Relaxed structures: AgNi4Sn

In AgNi4Sn, a fraction x of the Ni atoms was replaced by Pd. Every composition used one cell of 6 atoms with 4 of these sites, and the atoms and the lattice relaxed.

AgNi4Sn (F-43m), relaxed in r2SCAN (VASP):
{"group": "F-43m", "cell": {"a": 6.803}, "sites": [["Ag", "4a", 0, 0, 0], ["Ni", "16e", 0.1251, 0.1251, 0.6251], ["Sn", "4c", 0.25, 0.25, 0.25]]}

AgNi4Sn (F-43m), relaxed in GAM (VASP):
{"group": "F-43m", "cell": {"a": 6.907}, "sites": [["Ag", "4a", 0, 0, 0], ["Ni", "16e", 0.1248, 0.1248, 0.6248], ["Sn", "4c", 0.25, 0.25, 0.25]]}

AgNi3PdSn (R3m), relaxed in r2SCAN (VASP):
{"group": "R3m", "cell": {"a": 4.76, "c": 13.051}, "sites": [["Ag", "3a", 0, 0, 0.0109], ["Ni", "9b", 0.1667, 0.3334, 0.4583], ["Pd", "3a", 0, 0, 0.6253], ["Sn", "3a", 0, 0, 0.2389]]}

AgNi3PdSn (R3m), relaxed in PBEsol (VASP):
{"group": "R3m", "cell": {"a": 4.753, "c": 12.827}, "sites": [["Ag", "3a", 0, 0, 0.0094], ["Ni", "9b", 0.1668, 0.3337, 0.4578], ["Pd", "3a", 0, 0, 0.6248], ["Sn", "3a", 0, 0, 0.2422]]}

AgNi3PdSn (R3m), relaxed in GAM (VASP):
{"group": "R3m", "cell": {"a": 4.922, "c": 12.771}, "sites": [["Ag", "3a", 0, 0, 0.0028], ["Ni", "9b", 0.0004, 0.5002, 0.1251], ["Pd", "3a", 0, 0, 0.6252], ["Sn", "3a", 0, 0, 0.2466]]}

AgNi2Pd2Sn (Imm2), unstable to distortion according to a learned potential, relaxed in PBEsol (VASP):
{"group": "Imm2", "cell": {"a": 4.773, "b": 5.425, "c": 6.874}, "sites": [["Ag", "2a", 0, 0, 0.0068], ["Ni", "4c", 0.2494, 0.5, 0.8745], ["Pd", "4d", 0, 0.25, 0.6249], ["Sn", "2b", 0, 0.5, 0.2445]]}

AgNi2Pd2Sn (Imm2), unstable to distortion according to a learned potential, relaxed in GAM (VASP):
{"group": "Imm2", "cell": {"a": 4.949, "b": 5.425, "c": 7.143}, "sites": [["Ag", "2a", 0, 0, 0.0027], ["Ni", "4c", 0.2499, 0, 0.3752], ["Pd", "4d", 0, 0.25, 0.6251], ["Sn", "2b", 0, 0.5, 0.2467]]}

AgNiPd3Sn (R3m), unstable to distortion according to a learned potential, relaxed in PBEsol (VASP):
{"group": "R3m", "cell": {"a": 5.322, "c": 11.565}, "sites": [["Ag", "3a", 0, 0, 0.9981], ["Ni", "3a", 0, 0, 0.3753], ["Pd", "9b", 0.0004, 0.5002, 0.8754], ["Sn", "3a", 0, 0, 0.7505]]}

AgNiPd3Sn (R3m), unstable to distortion according to a learned potential, relaxed in GAM (VASP):
{"group": "R3m", "cell": {"a": 5.412, "c": 12.134}, "sites": [["Ag", "3a", 0, 0, 0.9991], ["Ni", "3a", 0, 0, 0.3751], ["Pd", "9b", 0.1667, 0.3334, 0.2085], ["Sn", "3a", 0, 0, 0.7503]]}

AgPd4Sn (F-43m), unstable to distortion according to a learned potential, relaxed in r2SCAN (VASP):
{"group": "F-43m", "cell": {"a": 7.452}, "sites": [["Ag", "4a", 0, 0, 0], ["Pd", "16e", 0.125, 0.125, 0.625], ["Sn", "4c", 0.25, 0.25, 0.25]]}

AgPd4Sn (F-43m), unstable to distortion according to a learned potential, relaxed in GAM (VASP):
{"group": "F-43m", "cell": {"a": 7.599}, "sites": [["Ag", "4a", 0, 0, 0], ["Pd", "16e", 0.125, 0.125, 0.625], ["Sn", "4c", 0.25, 0.25, 0.25]]}
